Relaxed structures: LiAg3Ru2O6

In LiAg3Ru2O6, one Ru atom in 6 was replaced by Al, V or Nb. All runs used one cell of 36 atoms, in which the atoms and the lattice relaxed.

LiAg3Ru2O6 (C2/m), spin-polarized, relaxed in HSE06:
{"group": "C2/m", "cell": {"a": 5.237, "b": 9.061, "c": 6.507, "beta": 105.58}, "sites": [["Ag", "2d", 0, 0.5, 0.5], ["Ag", "4h", 0, 0.1696, 0.5], ["Li", "2a", 0, 0, 0], ["O", "4i", 0.0896, 0.5, 0.8334], ["O", "8j", 0.1215, 0.1764, 0.8338], ["Ru", "4g", 0, 0.3332, 0]]}

Al substituting for Ru in LiAg3Ru2O6 (C2/m), 1 in 6, spin-polarized, relaxed in r2SCAN:
36
Lattice="0.8525 -4.4734 6.2829 0.8525 4.4734 6.2829 -7.7552 4.4734 -0.0209" pbc="T T T"
Ru -2.616 1.508 0
Ag -0.866 1.504 3.138
Ag -3.454 2.974 3.1
Ag -6.036 4.473 3.085
Ag -3.452 0 3.17
O -0.832 -1.564 5.231
O -5.985 1.557 5.191
O -0.829 1.562 5.231
O -3.41 2.91 5.207
O -6.127 4.478 5.19
O -0.968 4.472 5.229
O -5.933 7.368 5.246
O -3.583 -0.042 5.257
O -3.424 6.096 5.263
Al -4.318 -1.488 6.269
Li -1.776 -0.025 6.286
Ru -4.318 1.461 6.269
Ru -6.893 2.978 6.264
Ru -1.742 2.978 6.274
Li -4.318 4.521 6.269
Ru -6.871 5.981 6.255
O -0.051 -2.911 7.328
O -2.702 -1.579 7.292
O -5.052 -0.042 7.281
O 0.088 -0.001 7.33
O -2.65 1.557 7.347
O -5.225 2.91 7.331
O -0.048 2.909 7.328
O -2.508 4.478 7.348
O -5.211 6.096 7.275
Ag -0.014 -0.007 9.421
Ag -5.182 2.974 9.437
Ag -0.014 2.968 9.421
Ag -5.179 5.983 9.367
Ag -2.604 1.51 9.454
Li -6.007 4.448 12.535

Al substituting for Ru in LiAg3Ru2O6 (C2/m), 1 in 6, spin-polarized, relaxed in PBEsol:
36
Lattice="0.8476 -4.4267 6.2679 0.8476 4.4267 6.2679 -7.6746 4.4267 -0.0257" pbc="T T T"
Ru -2.571 1.479 0.001
Ag -0.855 1.479 3.13
Ag -3.417 2.949 3.082
Ag -5.974 4.428 3.065
Ag -3.412 0.001 3.169
O -5.917 1.545 5.147
O -6.063 4.427 5.149
O -0.81 -1.555 5.2
O -3.53 -0.023 5.239
O -0.831 1.536 5.201
O -3.378 2.898 5.168
O -0.941 4.417 5.2
O -3.376 6.02 5.244
O -5.883 7.291 5.224
Ru -6.809 2.945 6.24
Ru -6.815 5.906 6.233
Al -4.269 -1.469 6.251
Li -1.752 -0.026 6.271
Ru -4.269 1.474 6.251
Ru -1.729 2.945 6.261
Li -4.269 4.478 6.251
O -0.032 -2.891 7.326
O -2.655 -1.562 7.278
O -5.007 -0.023 7.262
O 0.078 -0.01 7.327
O -5.16 2.898 7.333
O -0.054 2.871 7.328
O -5.161 6.02 7.258
O -2.621 1.545 7.355
O -2.475 4.427 7.352
Ag -5.12 5.922 9.331
Ag -0.008 -0.011 9.398
Ag -2.57 1.495 9.439
Ag -5.12 2.949 9.419
Ag -0.008 2.933 9.398
Li -5.938 4.401 12.499

Al substituting for Ru in LiAg3Ru2O6 (C2/m), 1 in 6, spin-polarized, relaxed in HSE06:
36
Lattice="0.8582 -4.5077 6.2382 0.8582 4.5077 6.2382 -7.8185 4.5077 -0.0192" pbc="T T T"
Ag -3.484 -0.003 3.149
Ag -6.08 1.528 3.07
Ag -0.874 1.525 3.116
Ag -3.479 2.986 3.092
Ag -6.083 4.504 3.063
O -0.846 -1.594 5.213
O -3.624 -0.049 5.222
O -6.035 1.585 5.168
O -0.81 1.603 5.21
O -3.42 2.919 5.186
O -6.203 4.515 5.162
O -1.002 4.524 5.202
O -3.435 6.145 5.232
O -5.978 7.394 5.204
Al -4.354 -1.493 6.225
Li -6.901 -0.023 6.207
Li -1.807 -0.023 6.244
Ru -4.354 1.465 6.225
Ru -6.952 3.003 6.218
Ru -1.756 3.003 6.232
Li -4.354 4.54 6.225
Ru -6.918 6.03 6.214
Ru -1.79 6.03 6.236
O -2.73 -1.621 7.247
O -5.084 -0.049 7.228
O -5.273 6.145 7.219
O -0.08 -2.905 7.26
O 0.113 0.017 7.268
O -2.673 1.585 7.282
O -5.288 2.919 7.265
O -0.044 2.914 7.257
O -2.505 4.515 7.289
Ag -0.016 0.004 9.354
Ag -2.628 1.528 9.381
Ag -5.23 2.986 9.359
Ag -0.016 2.989 9.354

V substituting for Ru in LiAg3Ru2O6 (C2/m), 1 in 6, spin-polarized, relaxed in r2SCAN:
36
Lattice="0.8526 -4.4735 6.3198 0.8526 4.4735 6.3198 -7.7574 4.4735 -0.0209" pbc="T T T"
Ru -2.567 1.48 -0.002
Ag -6.042 1.516 3.118
Ag -3.455 2.968 3.128
Ag -6.028 4.476 3.118
Ag -3.462 0.003 3.174
Ag -0.867 1.494 3.156
O -0.823 -1.56 5.249
O -5.996 1.56 5.223
O -3.418 2.938 5.234
O -6.128 4.473 5.221
O -0.937 4.463 5.249
O -3.599 -0.021 5.275
O -0.849 1.544 5.251
O -3.404 6.095 5.28
O -5.954 7.349 5.268
Li -1.767 -0.019 6.317
Ru -4.319 1.516 6.306
Ru 0.834 1.48 6.315
Ru -6.898 2.98 6.293
Ru -1.74 2.98 6.319
Li -4.319 4.511 6.306
V -4.319 7.453 6.306
O -2.684 -1.598 7.344
O -5.039 -0.021 7.337
O -5.234 6.095 7.332
O -0.032 -2.929 7.382
O 0.056 -0.01 7.384
O -2.642 1.56 7.389
O -5.221 2.938 7.378
O -0.057 2.914 7.384
O -2.51 4.473 7.391
Ag -0.014 -0.008 9.476
Ag -2.596 1.516 9.494
Ag -5.183 2.968 9.484
Ag -0.014 2.965 9.476
Li -6.019 4.454 12.615

V substituting for Ru in LiAg3Ru2O6 (C2/m), 1 in 6, spin-polarized, relaxed in PBEsol:
36
Lattice="0.8442 -4.4157 6.3182 0.8442 4.4157 6.3182 -7.6545 4.4157 -0.0245" pbc="T T T"
Li -7.636 4.407 -0.023
O -3.523 2.842 1.038
Ag -5.956 1.479 3.13
Ag -3.404 2.939 3.131
Ag -5.959 4.414 3.123
Ag -3.402 -0.002 3.163
Ag -0.854 1.479 3.155
O -0.818 -1.53 5.237
O -5.921 1.527 5.218
O -0.82 1.531 5.236
O -3.37 2.889 5.22
O -6.028 4.418 5.212
O -0.92 4.415 5.233
O -5.839 7.258 5.248
O -3.56 -0.048 5.256
Li -1.726 -0.009 6.309
Ru -4.259 1.484 6.302
Ru 0.841 1.468 6.319
Ru -6.806 2.946 6.292
Ru -1.711 2.946 6.312
Li -4.259 4.434 6.302
Ru -1.704 5.883 6.309
V -4.259 7.351 6.302
O -4.958 -0.048 7.348
O -0.044 -2.885 7.392
O 0.057 -0.001 7.395
O -2.597 1.527 7.386
O -5.147 2.889 7.384
O -0.045 2.886 7.391
O -2.49 4.418 7.391
O -5.141 6.037 7.354
Ag -0.009 -0.002 9.473
Ag -2.562 1.479 9.473
Ag -5.114 2.939 9.473
Ag -0.009 2.932 9.473
O -2.532 1.621 11.568

Nb substituting for Ru in LiAg3Ru2O6 (C2/m), 1 in 6, spin-polarized, relaxed in r2SCAN:
36
Lattice="0.7912 -4.4696 6.3537 0.7912 4.4696 6.3537 -7.8023 4.4696 0.0592" pbc="T T T"
Ag -6.113 1.504 3.226
Ag -0.905 1.505 3.187
Ag -3.491 2.964 3.212
Ag -6.143 4.489 3.315
O -3.588 -0.007 5.195
O -0.873 -1.566 5.294
O -6.102 1.521 5.342
O -0.899 1.537 5.303
O -3.516 2.907 5.307
O -1.044 4.453 5.287
O -3.496 6.078 5.33
O -6.211 4.466 5.382
O -6.093 7.391 5.352
Li -1.734 0.006 6.349
Nb -4.41 -1.314 6.393
Ru -4.41 1.441 6.393
Ru 0.776 1.476 6.378
Ru -6.981 2.954 6.424
Ru -1.84 2.954 6.362
Li -4.41 4.473 6.393
Li 0.716 4.475 6.379
O -0.12 -2.932 7.424
O -2.728 -1.548 7.434
O 0.026 -0.016 7.44
O -2.718 1.521 7.444
O -0.146 2.903 7.433
O -2.61 4.466 7.404
O -5.305 2.907 7.479
O -5.324 6.078 7.457
O -5.233 -0.007 7.591
Ag -0.114 -0.006 9.54
Ag -0.114 2.945 9.54
Ag -2.678 4.489 9.471
Ag -2.707 1.504 9.56
Ag -5.33 2.964 9.575
Ru -1.003 1.476 12.703

Nb substituting for Ru in LiAg3Ru2O6 (C2/m), 1 in 6, spin-polarized, relaxed in PBEsol:
36
Lattice="0.8511 -4.4393 6.3558 0.8511 4.4393 6.3558 -7.6874 4.4393 -0.0286" pbc="T T T"
Ag -3.406 0.014 3.145
Ag -5.99 1.474 3.184
Ag -0.856 1.486 3.173
Ag -3.394 2.955 3.178
Ag -5.992 4.454 3.173
O -3.525 -0.001 5.246
O -3.367 5.989 5.233
O -5.94 7.323 5.239
O -0.821 -1.542 5.256
O -0.832 1.528 5.261
O -5.937 1.555 5.263
O -3.37 2.906 5.262
O -6.062 4.447 5.257
O -0.906 4.437 5.263
Ru -1.671 -2.972 6.343
Li -1.699 0.019 6.334
Ru -4.274 1.514 6.337
Ru -1.692 2.966 6.343
Li -4.274 4.397 6.337
Nb -4.274 7.37 6.337
Li 0.839 -4.421 6.368
Ru 0.832 -1.473 6.359
Ru 0.811 1.467 6.359
O -0.028 -2.911 7.441
O -2.608 -1.556 7.435
O -5.023 -0.001 7.428
O 0.045 -0.003 7.439
O -2.611 1.555 7.411
O -5.178 2.906 7.411
O -0.039 2.897 7.446
O -2.486 4.447 7.416
O -5.181 5.989 7.44
Ag -0.005 -0.002 9.529
Ag -2.557 1.474 9.489
Ag -0.005 2.947 9.529
Ag -5.154 2.955 9.495

Nb substituting for Ru in LiAg3Ru2O6 (C2/m), 1 in 6, spin-polarized, relaxed in HSE06:
36
Lattice="0.7814 -4.5304 6.2778 0.7814 4.5304 6.2778 -7.8906 4.5304 0.0816" pbc="T T T"
Ag -6.194 1.538 3.215
Ag -0.924 1.533 3.152
Ag -3.541 2.991 3.192
Ag -6.216 4.544 3.304
O -3.691 -0.034 5.145
O -1.115 4.527 5.236
O -0.896 -1.59 5.253
O -6.202 1.556 5.315
O -0.894 1.577 5.26
O -3.548 2.919 5.273
O -3.543 6.18 5.288
O -6.159 7.478 5.311
O -6.325 4.524 5.358
Nb -4.479 -1.334 6.332
Li -1.754 0.022 6.299
Ru -4.479 1.451 6.332
Ru 0.782 1.504 6.302
Ru -1.873 2.997 6.293
Li -4.479 4.504 6.332
Li 0.687 4.553 6.284
Ru -7.085 2.997 6.371
O -0.173 -2.954 7.323
O 0.047 -0.004 7.346
O -2.756 1.556 7.35
O -0.172 2.941 7.33
O -2.633 4.524 7.306
O -2.799 -1.582 7.353
O -5.41 2.919 7.392
O -5.415 6.18 7.376
O -5.267 -0.034 7.519
Ag -0.143 0.003 9.43
Ag -2.764 1.538 9.45
Ag -0.143 2.983 9.43
Ag -2.742 4.544 9.361
Ag -5.417 2.991 9.472
Ru -1.068 1.504 12.558
